Relaxed structures: RuCoNi2Si8

Biaxial strain was applied to RuCoNi2Si8 in the (001) plane. Positive strain is tensile. Indices refer to the conventional cell of the ordered crystal (P2/m). The atoms and the rest of the lattice relaxed, so that the only stress is the imposed one.

RuCoNi2Si8 (P2/m), -1% biaxial strain in the (001) plane, relaxed in LDA:
{"group": "P2/m", "cell": {"a": 6.571, "b": 3.735, "c": 6.683, "beta": 109.89}, "sites": [["Co", "1e", 0.5, 0.5, 0], ["Ni", "1a", 0, 0, 0], ["Ni", "1f", 0, 0.5, 0.5], ["Ru", "1g", 0.5, 0, 0.5], ["Si", "2m", 0.1169, 0, 0.3696], ["Si", "2m", 0.3772, 0, 0.118], ["Si", "2n", 0.13, 0.5, 0.8756], ["Si", "2n", 0.372, 0.5, 0.6405]]}

RuCoNi2Si8 (P2/m), -2% biaxial strain in the (001) plane, relaxed in LDA:
{"group": "P2/m", "cell": {"a": 6.504, "b": 3.697, "c": 6.731, "beta": 109.45}, "sites": [["Co", "1e", 0.5, 0.5, 0], ["Ni", "1a", 0, 0, 0], ["Ni", "1f", 0, 0.5, 0.5], ["Ru", "1g", 0.5, 0, 0.5], ["Si", "2m", 0.1158, 0, 0.3666], ["Si", "2m", 0.3776, 0, 0.1208], ["Si", "2n", 0.1293, 0.5, 0.874], ["Si", "2n", 0.3732, 0.5, 0.6442]]}

RuCoNi2Si8 (P2/m), -3% biaxial strain in the (001) plane, relaxed in LDA:
{"group": "P2/m", "cell": {"a": 6.438, "b": 3.659, "c": 6.793, "beta": 108.97}, "sites": [["Co", "1e", 0.5, 0.5, 0], ["Ni", "1a", 0, 0, 0], ["Ni", "1f", 0, 0.5, 0.5], ["Ru", "1g", 0.5, 0, 0.5], ["Si", "2m", 0.1147, 0, 0.3632], ["Si", "2m", 0.3781, 0, 0.1239], ["Si", "2n", 0.1288, 0.5, 0.8722], ["Si", "2n", 0.3747, 0.5, 0.6484]]}

RuCoNi2Si8 (P2/m), -3% biaxial strain in the (001) plane, other dimensions held, relaxed in LDA:
{"group": "P2/m", "cell": {"a": 6.438, "b": 3.659, "c": 6.613, "beta": 109.64}, "sites": [["Co", "1e", 0.5, 0.5, 0], ["Ni", "1a", 0, 0, 0], ["Ni", "1f", 0, 0.5, 0.5], ["Ru", "1g", 0.5, 0, 0.5], ["Si", "2m", 0.1156, 0, 0.3673], ["Si", "2m", 0.3768, 0, 0.1191], ["Si", "2n", 0.1291, 0.5, 0.8747], ["Si", "2n", 0.3719, 0.5, 0.6428]]}
